Crystal record: In3Cu3Sn2 (Pmm2)

In3Cu3Sn2 was derived from Ag3Cu3Sn2 (Pmm2; itself made from Cu3Sn by substitution) by replacing Ag by In.

How was it computed?
VASP relaxed the cell in PBEsol, with PBE PAW potentials (Cu, In_d, Sn_d), a 500 eV cutoff, Gaussian smearing of 0.1 eV. A copy was also relaxed with the machine-learned potential MACE-MPA-0.

Computing times, on virtual CPUs of a shared server
Method | k-points | One run
PBEsol (VASP) | 8×6×7 | 5.6 min on 2 CPUs
MACE-MPA-0 | n/a | under 1 s on 1 CPU
One run is the wall time to compute the 8-atom cell from scratch, at fixed geometry with those k-points, plus any analysis of its bands, orbitals and charges, which differs between methods.

The cell's proportions changed by 36% as it relaxed. A machine-learned potential finds that this structure, once disturbed, distorts and gains at least 81 meV per atom. The density of states is a broadened average over interpolated bands, and can be 20% or more from the value at the Fermi level itself.

What does the calculation predict?
Formation energy (eV/atom): PBEsol gives 0.150, MACE-MPA-0 gives 0.155
Volume per atom (Å³): PBEsol gives 20.43, MACE-MPA-0 gives 21.55
Density of states at E_F (states/eV per atom): PBEsol gives 0.38

It has no band gap in PBEsol, and the states at the Fermi level are mainly In p, Cu d and Sn p.

What is known of its stability?
At 0 K, MACE-MPA-0 finds it unstable, with imaginary vibration at the zone centre (down to 44i cm⁻¹). In PBEsol it is unstable against its elements.

Where are the atoms?
{"space_group": "Pmm2 (No. 25)", "abc_angstrom": [4.134, 6.376, 6.199], "angles": [90, 90, 90], "sites": [["Cu", "2g", 0, 0.3037, 0.1634], ["Cu", "1b", 0, 0.5, 0.7983], ["In", "1c", 0.5, 0, 0.2339], ["In", "2h", 0.5, 0.2521, 0.8464], ["Sn", "1d", 0.5, 0.5, 0.3825], ["Sn", "1a", 0, 0, 0.5656]]}